Relaxed structures: TaNb6N7

The amount of F in TaNb6N7 was varied, by putting it in place of one N atom (site 2 of 4) in cells of 42 and 14 atoms. In each cell the atoms and the lattice relaxed.

F substituting for N (site 2 of 4) in TaNb6N7 (P-6m2), 4.76% F, relaxed in PBE (VASP):
{"group": "P31m", "cell": {"a": 5.129, "c": 20.329}, "sites": [["F", "1a", 0, 0, 0.215], ["N", "1a", 0, 0, 0.0697], ["N", "1a", 0, 0, 0.3584], ["N", "1a", 0, 0, 0.5014], ["N", "1a", 0, 0, 0.6432], ["N", "1a", 0, 0, 0.7851], ["N", "1a", 0, 0, 0.9276], ["N", "2b", "1/3", "2/3", 0.0683], ["N", "2b", "1/3", "2/3", 0.2146], ["N", "2b", "1/3", "2/3", 0.3597], ["N", "2b", "1/3", "2/3", 0.5013], ["N", "2b", "1/3", "2/3", 0.6432], ["N", "2b", "1/3", "2/3", 0.7852], ["N", "2b", "1/3", "2/3", 0.9276], ["Nb", "3c", 0, 0.3319, 0.4306], ["Nb", "3c", 0, 0.3334, 0.7141], ["Nb", "3c", 0, 0.3334, 0.8558], ["Nb", "3c", 0, 0.3334, 0.5724], ["Nb", "3c", 0, 0.3475, 0.2891], ["Nb", "3c", 0, 0.3484, 0.14], ["Ta", "3c", 0, 0.3321, 0.998]]}

F substituting for N (site 2 of 4) in TaNb6N7 (P-6m2), 14.3% F, spin-polarized, relaxed in PBE (VASP):
14
Lattice="2.9521 0 0 -1.476 2.5566 0 0 0 22.629" pbc="T T T"
N 0 1.704 0.642
Nb 1.476 0.852 2.098
F 0 1.704 6.032
Nb 1.476 0.852 7.438
N 0 1.704 8.843
Nb 1.476 0.852 10.308
N 0 1.704 11.73
Nb 1.476 0.852 13.19
N 0 1.704 14.626
Nb 1.476 0.852 16.074
N 0 1.704 17.514
Nb 1.476 0.852 18.957
N 0 1.704 20.409
Ta 1.476 0.852 21.855
